Relaxed structures from a DFT study of Pt on Si's site in SiO2 (P3221)

They can include metastable forms and reference structures, such as a clean host or a free molecule. Learned potentials proposed many of the starting structures, and made any amorphous part.

A periodic cell (48 O, 1 Pt and 23 Si atoms, charge -2), relaxed in HSE06:
72
Lattice="-4.9196 -8.521 0 -9.8392 0 0 0 0 -10.8317" pbc="T T T"
Si -13.416 -6.312 -10.737
Si -6.123 -1.988 -10.712
O -9.501 -2.151 -10.48
O -7.041 -5.937 -10.257
O -4.62 -1.768 -10.179
O -11.944 -6.19 -10.126
O -2.175 -2.552 -9.767
O -9.413 -6.752 -9.749
O -4.633 -6.575 -9.563
O -7.126 -2.409 -9.537
Si -8.658 -2.059 -9.085
Si -10.863 -6.77 -9.029
Si -6.116 -6.376 -9.001
Si -3.593 -2.262 -9.046
O -11.068 -8.29 -8.629
O -8.945 -0.601 -8.554
O -6.608 -7.754 -8.338
O -4.082 -3.625 -8.345
O -9.118 -3.372 -8.212
O -10.752 -5.54 -7.938
O -6.155 -5.181 -7.915
O -3.44 -1.114 -7.942
Si -9.994 -4.306 -7.236
Si -5.064 -4.22 -7.194
Pt -7.559 -0.006 -7.214
Si -2.547 -0.002 -7.215
O -8.361 -7.404 -6.497
O -11.085 -3.341 -6.52
O -5.819 -2.981 -6.498
O -4.199 -5.157 -6.21
O -9.022 -4.904 -6.078
O -1.704 -0.773 -6.081
O -13.859 -7.928 -5.871
O -6.142 -0.234 -5.805
Si -8.516 -6.265 -5.385
Si -11.048 -2.154 -5.426
Si -5.944 -1.755 -5.405
Si -3.737 -6.469 -5.337
O -12.044 -6.121 -4.883
O -9.568 -1.958 -4.858
O -7.095 -5.97 -4.669
O -4.503 -1.773 -4.667
O -9.535 -6.77 -4.25
O -7.035 -2.339 -4.322
O -2.134 -2.602 -4.174
O -4.585 -6.377 -3.947
Si -11.036 -6.542 -3.713
Si -8.499 -2.215 -3.695
Si -6.1 -6.414 -3.478
Si -3.573 -2.312 -3.51
O -6.522 -7.888 -2.962
O -11.539 -7.814 -2.871
O -8.937 -3.585 -2.949
O -4.21 -3.623 -2.839
O -10.928 -5.322 -2.656
O -8.533 -1.048 -2.573
O -3.446 -1.172 -2.377
O -6.149 -5.365 -2.248
Si -10 -4.241 -1.93
Si -7.582 -0.003 -1.798
Si -2.517 -0.003 -1.799
Si -5.092 -4.287 -1.663
O -11.06 -3.162 -1.351
O -8.367 -7.361 -1.214
O -13.456 -7.475 -1.032
O -6.022 -3.205 -0.942
O -9.124 -4.907 -0.751
O -6.631 -0.714 -0.717
O -4.032 -4.942 -0.64
O -1.591 -0.637 -0.642
Si -8.485 -6.218 -0.082
Si -11.014 -2.111 -0.123

A periodic cell (48 O, 1 Pt and 23 Si atoms, charge -4), relaxed in HSE06:
72
Lattice="-4.9196 -8.521 0 -9.8392 0 0 0 0 -10.8317" pbc="T T T"
Si -3.617 -6.259 -10.817
Si -8.3 -6.293 -10.748
O -11.933 -6.104 -10.295
Si -6.194 -1.472 -10.304
O -6.859 -5.957 -10.169
O -9.582 -1.8 -10.078
O -2.261 -2.524 -9.878
O -4.603 -1.423 -9.917
O -9.421 -6.824 -9.746
O -4.541 -6.77 -9.615
O -7.207 -2.367 -9.386
O -11.387 -8.456 -9.253
Si -10.951 -6.928 -9.26
Si -3.542 -2.145 -8.957
O -7.085 -7.898 -8.804
Si -5.988 -6.66 -8.826
Si -8.71 -2.37 -8.795
O -9.269 -3.919 -8.564
O -4.143 -3.558 -8.458
O -10.913 -5.94 -7.921
O -6.06 -5.26 -7.925
O -3.094 -1.3 -7.69
O -8.938 -1.596 -7.465
Si -10.072 -4.656 -7.367
O -5.458 -7.648 -7.33
Si -5.053 -4.192 -7.28
Si -2.057 -0.015 -7.236
Pt -13.5 -8.217 -6.577
O -11.04 -3.587 -6.615
O -5.888 -2.993 -6.583
O -8.004 -7.552 -6.38
O -9.004 -5.135 -6.248
O -4.05 -4.899 -6.235
O -1.481 -0.941 -5.969
O -6.753 -0.426 -6.004
Si -13.403 -6.275 -5.461
Si -11.099 -2.424 -5.483
Si -6.178 -1.8 -5.507
Si -8.377 -6.362 -5.415
O -11.917 -5.896 -4.807
O -4.765 -1.596 -4.708
O -7.101 -5.797 -4.587
O -9.756 -2.401 -4.6
O -2.449 -2.81 -4.436
O -7.129 -2.5 -4.374
O -9.483 -6.843 -4.327
O -4.518 -6.187 -4.093
Si -10.917 -6.463 -3.7
Si -3.694 -2.148 -3.658
Si -8.512 -2.323 -3.616
Si -5.978 -6.124 -3.465
O -11.523 -7.75 -2.95
O -6.294 -7.588 -2.858
O -3.215 -0.892 -2.764
O -8.661 -3.6 -2.654
O -8.532 -0.978 -2.707
O -10.668 -5.327 -2.571
O -4.279 -3.242 -2.647
O -6.072 -5.031 -2.278
Si -12.523 -8.447 -1.893
Si -7.276 -8.397 -1.884
Si -9.774 -4.29 -1.732
Si -5.14 -3.955 -1.459
O -13.482 -7.348 -1.2
O -10.785 -3.175 -1.169
O -8.253 -7.368 -1.145
O -1.482 -0.675 -0.802
O -6.709 -0.639 -0.798
O -8.953 -4.957 -0.553
O -4.078 -4.845 -0.599
O -5.913 -2.911 -0.574
Si -10.946 -2.036 -0.033

A periodic cell (48 O, 1 Pt and 23 Si atoms, charge +1, net moment 3 μB), relaxed in HSE06:
72
Lattice="-4.9196 -8.521 0 -9.8392 0 0 0 0 -10.8317" pbc="T T T"
Si -13.455 -6.288 -10.801
Si -6.078 -1.974 -10.802
O -9.549 -1.938 -10.433
O -7.015 -5.999 -10.302
O -11.976 -6.136 -10.166
O -4.628 -1.737 -10.159
O -9.416 -6.692 -9.715
O -2.165 -2.53 -9.714
O -4.598 -6.703 -9.592
O -7.093 -2.418 -9.603
Si -8.62 -2.209 -9.174
Si -10.864 -6.535 -9.09
Si -6.1 -6.468 -9.056
Si -3.602 -2.26 -9.031
O -11.141 -8.097 -8.527
O -6.593 -7.843 -8.378
O -4.111 -3.639 -8.37
O -8.751 -0.716 -8.397
O -9.106 -3.425 -8.259
O -10.851 -5.452 -7.9
O -6.12 -5.292 -7.944
O -3.505 -1.137 -7.884
Si -5.09 -4.266 -7.259
Si -10.009 -4.255 -7.194
Pt -7.491 -0.005 -7.227
Si -2.579 0.001 -7.226
O -8.425 -7.386 -6.564
O -5.929 -3.067 -6.553
O -11.038 -3.226 -6.512
O -4.193 -5.097 -6.191
O -13.677 -7.805 -6.069
O -9.033 -4.883 -6.082
O -1.666 -0.674 -6.078
O -6.23 -0.428 -5.918
Si -8.522 -6.261 -5.419
Si -11.015 -2.05 -5.4
Si -5.944 -1.99 -5.358
Si -3.703 -6.317 -5.283
O -12.014 -6.113 -4.854
O -9.511 -1.821 -4.865
O -7.085 -5.99 -4.736
O -4.496 -1.829 -4.734
O -9.548 -6.782 -4.29
O -7.053 -2.397 -4.282
O -2.09 -2.515 -4.154
O -4.63 -6.593 -4.024
Si -11.001 -6.548 -3.652
Si -8.534 -2.235 -3.651
Si -6.151 -6.463 -3.51
Si -3.555 -2.317 -3.52
O -11.542 -7.893 -2.962
O -6.624 -7.898 -2.97
O -9.038 -3.617 -3.004
O -4.152 -3.681 -2.915
O -10.934 -5.391 -2.542
O -8.505 -1.108 -2.502
O -3.56 -1.171 -2.394
O -6.121 -5.362 -2.335
Si -10.018 -4.245 -1.887
Si -7.563 0 -1.81
Si -2.632 0.001 -1.809
Si -5.089 -4.275 -1.735
O -11.05 -3.156 -1.288
O -8.483 -7.35 -1.224
O -13.426 -7.412 -1.123
O -6.003 -3.125 -1.085
O -9.085 -4.842 -0.705
O -6.627 -0.63 -0.656
O -4.114 -4.904 -0.614
O -1.705 -0.62 -0.646
Si -8.48 -6.203 -0.1
Si -1.234 -2.059 -0.11

A periodic cell (48 O, 1 Pt and 23 Si atoms, charge +2), relaxed in DD-RSH-CAM:
72
Lattice="-4.9196 -8.521 0 -9.8392 0 0 0 0 -10.8317" pbc="T T T"
Si -6.088 -2.001 -10.812
O -9.608 -1.873 -10.251
O -7.081 -5.993 -10.212
O -12.08 -6.05 -10.14
O -4.685 -1.738 -10.125
O -9.527 -6.625 -9.762
O -4.652 -6.77 -9.669
O -2.218 -2.475 -9.735
O -7.108 -2.345 -9.584
Si -6.098 -6.479 -9.052
Si -10.919 -6.314 -9.138
Si -8.616 -2.314 -9.13
Si -3.621 -2.213 -9.037
O -11.223 -7.888 -8.477
O -6.609 -7.806 -8.343
O -4.105 -3.566 -8.349
O -9.049 -3.537 -8.253
O -8.758 -0.953 -8.062
O -5.996 -5.314 -7.961
O -10.89 -5.346 -7.903
O -3.518 -1.082 -7.919
Si -5.021 -4.275 -7.272
Pt -7.362 -0.139 -7.326
Si -7.502 -8.513 -7.228
Si -9.978 -4.253 -7.151
O -8.442 -7.437 -6.524
O -10.924 -3.184 -6.477
O -5.913 -3.146 -6.531
O -13.537 -7.654 -6.428
O -4.082 -5.042 -6.223
O -9.049 -4.962 -6.089
O -1.658 -0.685 -6.129
O -6.56 -0.632 -5.835
Si -13.46 -6.297 -5.384
Si -8.532 -6.307 -5.403
Si -1.171 -2.008 -5.394
Si -6.016 -2.179 -5.29
O -11.992 -6.166 -4.837
O -9.549 -1.759 -4.797
O -7.112 -6.034 -4.744
O -4.63 -1.821 -4.673
O -9.566 -6.788 -4.291
O -4.661 -6.71 -4.284
O -7.144 -2.556 -4.276
O -2.17 -2.452 -4.233
Si -10.985 -6.542 -3.625
Si -6.095 -6.475 -3.6
Si -8.578 -2.234 -3.622
Si -3.577 -2.238 -3.528
O -9.109 -3.57 -2.97
O -11.504 -7.863 -2.918
O -6.558 -7.837 -2.932
O -4.117 -3.567 -2.847
O -10.916 -5.371 -2.553
O -5.98 -5.33 -2.502
O -8.43 -1.097 -2.525
O -3.509 -1.072 -2.461
Si -10.015 -4.256 -1.862
Si -7.485 -8.49 -1.815
Si -5.068 -4.255 -1.763
Si -7.519 -0.006 -1.811
O -8.405 -7.372 -1.157
O -10.974 -3.186 -1.173
O -13.359 -7.433 -1.11
O -6.004 -3.182 -1.037
O -4.163 -4.952 -0.655
O -9.05 -4.88 -0.746
O -6.621 -0.681 -0.676
O -1.656 -0.656 -0.7
Si -8.485 -6.211 -0.086
Si -1.229 -2.045 -0.072
Si -3.669 -6.304 -0.005

A periodic cell (48 O, 1 Pt and 23 Si atoms, charge +1, net moment 1 μB), relaxed in DD-RSH-CAM:
72
Lattice="-4.9196 -8.521 0 -9.8392 0 0 0 0 -10.8317" pbc="T T T"
Si -3.642 -6.291 -10.826
Si -6.093 -2.008 -10.813
O -9.597 -1.903 -10.293
O -12.043 -5.991 -10.19
O -7.073 -6.009 -10.222
O -4.686 -1.754 -10.125
O -9.515 -6.662 -9.783
O -4.638 -6.712 -9.653
O -2.222 -2.487 -9.735
O -7.121 -2.428 -9.646
Si -10.931 -6.418 -9.161
Si -8.598 -2.216 -9.121
Si -6.091 -6.454 -9.043
Si -3.624 -2.22 -9.034
O -11.374 -7.953 -8.696
O -6.587 -7.784 -8.323
O -4.1 -3.562 -8.32
O -8.675 -0.802 -8.251
O -9.06 -3.447 -8.239
O -6.026 -5.275 -7.965
O -10.839 -5.401 -7.944
O -3.498 -1.07 -7.939
Si -9.969 -4.264 -7.203
Si -5.041 -4.258 -7.248
Pt -7.325 -0.013 -7.226
Si -2.56 0.001 -7.227
O -8.417 -7.455 -6.505
O -10.952 -3.248 -6.484
O -5.907 -3.118 -6.506
O -13.594 -7.715 -6.23
O -4.133 -5.072 -6.211
O -9.026 -4.963 -6.134
O -1.652 -0.732 -6.14
O -6.47 -0.578 -5.739
Si -8.543 -6.301 -5.416
Si -11.003 -2.061 -5.413
Si -3.675 -6.315 -5.341
Si -6.008 -2.109 -5.283
O -12.04 -6.113 -4.806
O -9.544 -1.816 -4.812
O -7.14 -6.027 -4.719
O -4.594 -1.853 -4.661
O -9.599 -6.764 -4.319
O -7.116 -2.551 -4.255
O -4.68 -6.635 -4.176
O -2.145 -2.488 -4.228
Si -11.011 -6.52 -3.636
Si -6.137 -6.454 -3.558
Si -8.557 -2.237 -3.63
Si -3.557 -2.281 -3.527
O -11.517 -7.834 -2.906
O -6.579 -7.84 -2.923
O -9.084 -3.562 -2.945
O -4.105 -3.616 -2.863
O -10.908 -5.359 -2.558
O -8.443 -1.074 -2.551
O -6.052 -5.317 -2.45
O -3.49 -1.117 -2.453
Si -10.007 -4.256 -1.855
Si -7.49 -8.516 -1.808
Si -5.073 -4.262 -1.768
Si -7.527 -0.002 -1.811
O -8.409 -7.394 -1.161
O -10.99 -3.199 -1.181
O -13.365 -7.447 -1.081
O -5.976 -3.161 -1.065
O -9.043 -4.899 -0.754
O -4.156 -4.959 -0.676
O -6.614 -0.696 -0.704
O -1.658 -0.673 -0.694
Si -8.484 -6.229 -0.088
Si -1.222 -2.065 -0.069

A periodic cell (48 O, 1 Pt and 23 Si atoms, net moment 2 μB), relaxed in DD-RSH-CAM:
72
Lattice="-4.9196 -8.521 0 -9.8392 0 0 0 0 -10.8317" pbc="T T T"
Si -13.455 -6.315 -10.784
Si -6.112 -2.005 -10.769
O -9.595 -1.996 -10.369
O -7.069 -5.996 -10.235
O -12.023 -6.102 -10.12
O -4.691 -1.754 -10.108
O -9.483 -6.666 -9.778
O -2.237 -2.521 -9.777
O -4.65 -6.688 -9.633
O -7.157 -2.388 -9.618
Si -10.894 -6.549 -9.088
Si -8.652 -2.16 -9.112
Si -6.101 -6.425 -9.035
Si -3.617 -2.227 -9.033
O -11.174 -8.047 -8.555
O -6.587 -7.756 -8.314
O -4.084 -3.562 -8.301
O -8.81 -0.757 -8.329
O -9.09 -3.424 -8.242
O -6.049 -5.228 -7.978
O -3.446 -1.074 -7.956
O -10.808 -5.434 -7.942
Si -9.968 -4.281 -7.216
Si -5.05 -4.24 -7.228
Pt -7.494 -0.004 -7.22
Si -2.539 0.001 -7.221
O -8.365 -7.446 -6.484
O -10.966 -3.289 -6.469
O -5.889 -3.085 -6.501
O -4.175 -5.098 -6.2
O -13.733 -7.764 -6.121
O -9.005 -4.958 -6.14
O -1.665 -0.763 -6.128
O -6.257 -0.476 -5.882
Si -8.536 -6.292 -5.408
Si -11.018 -2.094 -5.41
Si -5.973 -1.974 -5.351
Si -3.734 -6.364 -5.334
O -12.077 -6.138 -4.829
O -9.565 -1.835 -4.812
O -7.156 -5.999 -4.663
O -4.562 -1.857 -4.662
O -9.61 -6.765 -4.333
O -7.101 -2.424 -4.319
O -2.145 -2.523 -4.209
O -4.675 -6.53 -4.075
Si -11.033 -6.515 -3.676
Si -8.534 -2.206 -3.658
Si -6.147 -6.422 -3.506
Si -3.562 -2.296 -3.519
O -11.516 -7.802 -2.882
O -6.572 -7.835 -2.913
O -9.02 -3.54 -2.946
O -4.131 -3.608 -2.823
O -10.896 -5.321 -2.634
O -8.449 -1.046 -2.569
O -6.087 -5.316 -2.362
O -3.478 -1.124 -2.45
Si -9.99 -4.245 -1.9
Si -12.444 -8.52 -1.806
Si -2.565 0.001 -1.805
Si -5.066 -4.274 -1.712
O -11.011 -3.202 -1.25
O -8.4 -7.397 -1.162
O -13.369 -7.47 -1.046
O -5.97 -3.193 -0.983
O -9.061 -4.915 -0.787
O -4.101 -4.978 -0.66
O -6.601 -0.717 -0.725
O -1.655 -0.684 -0.693
Si -8.487 -6.225 -0.092
Si -1.229 -2.098 -0.104

A periodic cell (48 O, 1 Pt and 23 Si atoms, charge -1, net moment 1 μB), relaxed in DD-RSH-CAM:
72
Lattice="-4.9196 -8.521 0 -9.8392 0 0 0 0 -10.8317" pbc="T T T"
Si -13.447 -6.327 -10.751
Si -6.122 -2.015 -10.761
O -9.597 -2.149 -10.454
O -7.107 -5.968 -10.223
O -12.023 -6.137 -10.079
O -4.702 -1.749 -10.098
O -9.502 -6.708 -9.786
O -2.259 -2.537 -9.806
O -4.685 -6.609 -9.623
O -7.179 -2.406 -9.64
Si -8.682 -2.093 -9.153
Si -10.898 -6.618 -9.037
Si -6.13 -6.372 -9.02
Si -3.622 -2.223 -9.034
O -8.854 -0.636 -8.577
O -11.146 -8.082 -8.49
O -6.593 -7.707 -8.296
O -4.089 -3.547 -8.286
O -9.101 -3.333 -8.205
O -10.762 -5.424 -7.966
O -6.098 -5.163 -7.976
O -3.408 -1.064 -7.976
Si -7.438 -8.515 -7.216
Si -9.951 -4.265 -7.227
Si -5.066 -4.211 -7.206
Pt -7.535 -0.145 -7.214
O -8.338 -7.455 -6.457
O -5.859 -3.04 -6.464
O -10.979 -3.323 -6.442
O -4.201 -5.132 -6.227
O -8.979 -4.954 -6.157
O -13.768 -7.814 -6.106
O -1.651 -0.785 -6.135
O -6.21 -0.396 -5.79
Si -3.751 -6.418 -5.372
Si -8.536 -6.287 -5.406
Si -11.002 -2.111 -5.406
Si -5.95 -1.883 -5.333
O -12.102 -6.14 -4.852
O -9.542 -1.867 -4.826
O -7.167 -5.989 -4.636
O -4.523 -1.865 -4.643
O -9.615 -6.75 -4.338
O -7.064 -2.408 -4.287
O -2.112 -2.517 -4.185
O -4.675 -6.505 -4.077
Si -11.056 -6.518 -3.713
Si -8.508 -2.199 -3.66
Si -6.136 -6.417 -3.502
Si -3.538 -2.303 -3.504
O -11.53 -7.772 -2.86
O -6.556 -7.836 -2.91
O -9.006 -3.519 -2.921
O -4.109 -3.614 -2.81
O -10.908 -5.302 -2.694
O -8.467 -1.02 -2.585
O -3.453 -1.135 -2.427
O -6.071 -5.323 -2.344
Si -10.015 -4.246 -1.925
Si -12.453 -8.517 -1.8
Si -2.542 -0.003 -1.796
Si -5.037 -4.288 -1.701
O -11.078 -3.222 -1.304
O -8.377 -7.399 -1.159
O -13.381 -7.5 -1
O -5.94 -3.215 -0.962
O -9.117 -4.945 -0.803
O -6.593 -0.745 -0.759
O -4.054 -4.998 -0.674
O -1.629 -0.695 -0.69
Si -8.518 -6.232 -0.085
Si -1.243 -2.139 -0.134

A periodic cell (48 O, 1 Pt and 23 Si atoms, charge -2), relaxed in DD-RSH-CAM:
72
Lattice="-4.9196 -8.521 0 -9.8392 0 0 0 0 -10.8317" pbc="T T T"
Si -13.431 -6.34 -10.737
Si -6.14 -2.011 -10.71
O -9.57 -2.182 -10.421
O -7.096 -5.946 -10.206
O -12.005 -6.171 -10.079
O -4.687 -1.767 -10.114
O -9.484 -6.721 -9.825
O -2.252 -2.541 -9.83
O -4.686 -6.585 -9.621
O -7.186 -2.385 -9.585
Si -8.687 -2.05 -9.085
Si -10.879 -6.726 -9.047
Si -6.121 -6.353 -9.001
Si -3.611 -2.228 -9.044
O -11.081 -8.211 -8.607
O -8.926 -0.599 -8.568
O -6.59 -7.688 -8.281
O -4.056 -3.555 -8.286
O -9.103 -3.33 -8.169
O -10.708 -5.496 -7.989
O -6.089 -5.136 -7.968
O -3.388 -1.059 -8.003
Si -9.955 -4.307 -7.24
Si -5.026 -4.219 -7.189
Pt -7.563 -0.006 -7.215
Si -2.508 -0.002 -7.215
O -11.018 -3.386 -6.466
O -8.309 -7.461 -6.436
O -5.776 -3.027 -6.444
O -4.182 -5.199 -6.255
O -8.992 -4.973 -6.139
O -1.684 -0.838 -6.14
O -13.839 -7.93 -5.858
O -6.156 -0.315 -5.83
Si -8.533 -6.299 -5.387
Si -11.053 -2.176 -5.426
Si -5.959 -1.8 -5.386
Si -3.766 -6.478 -5.339
O -12.105 -6.145 -4.836
O -9.621 -1.946 -4.8
O -7.172 -5.982 -4.606
O -4.575 -1.802 -4.591
O -7.096 -2.356 -4.368
O -9.603 -6.769 -4.315
O -2.189 -2.59 -4.224
O -4.654 -6.347 -4.006
Si -11.054 -6.519 -3.715
Si -8.515 -2.187 -3.695
Si -6.125 -6.382 -3.474
Si -3.577 -2.296 -3.499
O -6.495 -7.832 -2.914
O -8.938 -3.514 -2.907
O -11.518 -7.747 -2.815
O -4.174 -3.573 -2.767
O -10.876 -5.277 -2.722
O -8.473 -1.002 -2.621
O -3.386 -1.136 -2.423
O -6.118 -5.319 -2.282
Si -9.973 -4.24 -1.94
Si -7.542 -0.003 -1.799
Si -2.475 -0.004 -1.798
Si -5.063 -4.289 -1.654
O -11.029 -3.21 -1.317
O -8.306 -7.397 -1.167
O -13.395 -7.522 -0.983
O -5.968 -3.25 -0.875
O -9.088 -4.957 -0.824
O -6.609 -0.782 -0.775
O -4.03 -5.013 -0.684
O -1.566 -0.694 -0.689
Si -8.489 -6.234 -0.092
Si -11.039 -2.145 -0.127

A periodic cell (48 O, 1 Pt and 23 Si atoms, charge -4), relaxed in DD-RSH-CAM:
72
Lattice="-4.9196 -8.521 0 -9.8392 0 0 0 0 -10.8317" pbc="T T T"
Si -8.304 -6.318 -10.761
Si -3.639 -6.274 -10.812
Si -6.2 -1.482 -10.33
O -11.992 -6.089 -10.25
O -6.908 -5.94 -10.141
O -9.668 -1.845 -10.043
O -2.345 -2.499 -9.933
O -9.472 -6.791 -9.815
O -4.662 -1.429 -9.834
O -4.609 -6.757 -9.657
O -7.263 -2.327 -9.461
O -11.4 -8.422 -9.305
Si -10.968 -6.908 -9.281
Si -3.551 -2.122 -8.944
Si -6.011 -6.621 -8.828
Si -8.729 -2.365 -8.814
O -7.136 -7.795 -8.736
O -9.256 -3.902 -8.538
O -4.123 -3.509 -8.387
O -10.875 -5.92 -7.954
O -6.003 -5.245 -7.931
O -3.027 -1.265 -7.74
O -8.901 -1.582 -7.502
O -5.445 -7.654 -7.363
Si -10.032 -4.671 -7.365
Si -5.023 -4.193 -7.256
Si -6.938 -8.518 -7.236
Pt -13.505 -8.234 -6.588
O -10.947 -3.621 -6.549
O -5.849 -3.027 -6.526
O -7.928 -7.6 -6.29
O -8.964 -5.217 -6.301
O -4.038 -4.937 -6.249
O -1.422 -0.983 -6.047
O -6.788 -0.496 -5.984
Si -13.438 -6.298 -5.458
Si -11.079 -2.422 -5.481
Si -6.199 -1.841 -5.478
Si -8.389 -6.403 -5.405
O -11.994 -5.931 -4.758
O -4.829 -1.638 -4.629
O -7.186 -5.83 -4.506
O -2.478 -2.752 -4.494
O -9.797 -2.353 -4.533
O -9.555 -6.85 -4.397
O -7.194 -2.528 -4.404
O -4.604 -6.199 -4.155
Si -10.933 -6.445 -3.707
Si -3.681 -2.125 -3.654
Si -8.527 -2.28 -3.607
Si -6.009 -6.101 -3.452
O -11.496 -7.682 -2.88
O -6.283 -7.525 -2.773
O -3.163 -0.852 -2.832
O -10.607 -5.276 -2.661
O -8.461 -0.927 -2.745
O -8.683 -3.499 -2.605
O -4.194 -3.191 -2.593
O -6.023 -4.953 -2.335
Si -12.486 -8.435 -1.879
Si -7.244 -8.419 -1.883
Si -9.754 -4.291 -1.752
Si -5.093 -3.937 -1.47
O -13.441 -7.379 -1.157
O -8.198 -7.451 -1.076
O -10.78 -3.264 -1.102
O -1.466 -0.771 -0.873
O -6.693 -0.674 -0.821
O -8.913 -5.032 -0.659
O -4.1 -4.895 -0.636
O -5.834 -2.907 -0.562
Si -10.983 -2.09 -0.039

A periodic cell (48 O, 1 Pt and 23 Si atoms, charge +1, net moment 3 μB), relaxed in DD-RSH-CAM:
72
Lattice="-4.9196 -8.521 0 -9.8392 0 0 0 0 -10.8317" pbc="T T T"
Si -13.471 -6.32 -10.799
Si -6.096 -2.002 -10.794
O -9.614 -1.941 -10.353
O -7.081 -6.013 -10.25
O -12.044 -6.139 -10.099
O -4.692 -1.752 -10.101
O -9.491 -6.685 -9.78
O -2.234 -2.521 -9.771
O -4.66 -6.708 -9.648
O -7.147 -2.391 -9.637
Si -8.636 -2.172 -9.151
Si -10.885 -6.501 -9.092
Si -6.115 -6.446 -9.056
Si -3.617 -2.236 -9.031
O -11.146 -8.034 -8.486
O -8.702 -0.677 -8.399
O -6.579 -7.78 -8.322
O -4.084 -3.582 -8.314
O -9.089 -3.349 -8.195
O -10.797 -5.397 -7.952
O -6.066 -5.247 -7.999
O -3.461 -1.089 -7.941
Si -5.051 -4.274 -7.26
Si -9.97 -4.247 -7.193
Pt -7.462 -0.004 -7.226
Si -2.552 0.001 -7.226
O -8.379 -7.433 -6.508
O -10.984 -3.272 -6.456
O -5.876 -3.123 -6.501
O -4.174 -5.174 -6.257
O -13.627 -7.845 -6.062
O -9.005 -4.941 -6.138
O -1.654 -0.739 -6.133
O -6.233 -0.49 -5.96
Si -8.537 -6.285 -5.419
Si -11.031 -2.073 -5.399
Si -5.965 -2.023 -5.357
Si -3.719 -6.354 -5.305
O -12.069 -6.139 -4.821
O -9.575 -1.815 -4.808
O -7.154 -5.999 -4.679
O -4.571 -1.837 -4.67
O -9.612 -6.768 -4.349
O -7.122 -2.39 -4.348
O -2.158 -2.503 -4.204
O -4.695 -6.587 -4.102
Si -11.018 -6.519 -3.66
Si -8.55 -2.204 -3.653
Si -6.165 -6.439 -3.513
Si -3.574 -2.292 -3.516
O -9.025 -3.55 -2.96
O -11.519 -7.824 -2.908
O -6.603 -7.846 -2.924
O -4.138 -3.624 -2.856
O -10.891 -5.335 -2.612
O -8.449 -1.062 -2.551
O -6.074 -5.329 -2.377
O -3.513 -1.132 -2.437
Si -9.989 -4.241 -1.896
Si -7.523 0 -1.811
Si -2.596 0 -1.809
Si -5.062 -4.279 -1.726
O -8.435 -7.389 -1.183
O -11 -3.19 -1.246
O -13.369 -7.458 -1.073
O -5.962 -3.181 -1.014
O -9.069 -4.9 -0.766
O -4.102 -4.971 -0.659
O -6.603 -0.698 -0.711
O -1.684 -0.673 -0.693
Si -8.498 -6.229 -0.105
Si -1.246 -2.082 -0.108

A periodic cell (48 O and 24 Si atoms), relaxed in DD-RSH-CAM:
72
Lattice="-4.9196 -8.521 0 -9.8392 0 0 0 0 -10.8317" pbc="T T T"
Si -13.463 -6.28 -10.81
Si -8.562 -6.278 -10.809
Si -6.087 -2.017 -10.805
Si -1.176 -2.006 -10.815
O -12.081 -6.042 -10.067
O -7.173 -6.011 -10.088
O -9.617 -1.762 -10.098
O -4.7 -1.742 -10.085
O -9.62 -6.777 -9.728
O -4.713 -6.745 -9.747
O -7.158 -2.489 -9.724
O -2.24 -2.478 -9.728
Si -11.006 -6.515 -8.994
Si -6.097 -6.482 -9.011
Si -8.555 -2.235 -9.009
Si -3.631 -2.218 -9.004
O -11.476 -7.861 -8.294
O -6.574 -7.829 -8.317
O -9.029 -3.587 -8.326
O -4.11 -3.57 -8.317
O -10.84 -5.386 -7.884
O -5.931 -5.358 -7.893
O -8.403 -1.108 -7.893
O -3.472 -1.1 -7.883
Si -9.922 -4.277 -7.205
Si -5.006 -4.266 -7.201
Si -7.479 -0.022 -7.191
Si -2.541 -0.011 -7.195
O -13.321 -7.451 -6.492
O -8.371 -7.451 -6.467
O -10.85 -3.198 -6.499
O -5.922 -3.186 -6.476
O -8.978 -4.953 -6.113
O -4.067 -4.956 -6.117
O -6.559 -0.705 -6.087
O -1.601 -0.703 -6.114
Si -13.426 -6.293 -5.404
Si -8.5 -6.288 -5.389
Si -10.969 -2.047 -5.406
Si -6.051 -2.036 -5.384
O -12.011 -6.043 -4.725
O -7.091 -6.031 -4.695
O -9.556 -1.815 -4.716
O -4.64 -1.76 -4.704
O -9.553 -6.719 -4.275
O -4.632 -6.724 -4.279
O -7.087 -2.482 -4.26
O -2.184 -2.481 -4.293
Si -10.968 -6.463 -3.597
Si -6.039 -6.471 -3.583
Si -8.504 -2.216 -3.588
Si -3.588 -2.209 -3.593
O -11.441 -7.795 -2.871
O -6.518 -7.812 -2.877
O -4.078 -3.542 -2.88
O -8.968 -3.545 -2.846
O -10.856 -5.293 -2.522
O -5.912 -5.326 -2.485
O -3.452 -1.057 -2.501
O -8.394 -1.032 -2.527
Si -12.386 -8.49 -1.795
Si -7.463 -8.484 -1.787
Si -9.94 -4.224 -1.783
Si -4.994 -4.237 -1.78
O -13.308 -7.406 -1.09
O -8.393 -7.386 -1.109
O -5.918 -3.158 -1.07
O -10.868 -3.123 -1.109
O -9.072 -4.932 -0.653
O -4.073 -4.924 -0.676
O -6.569 -0.683 -0.691
O -1.654 -0.65 -0.659
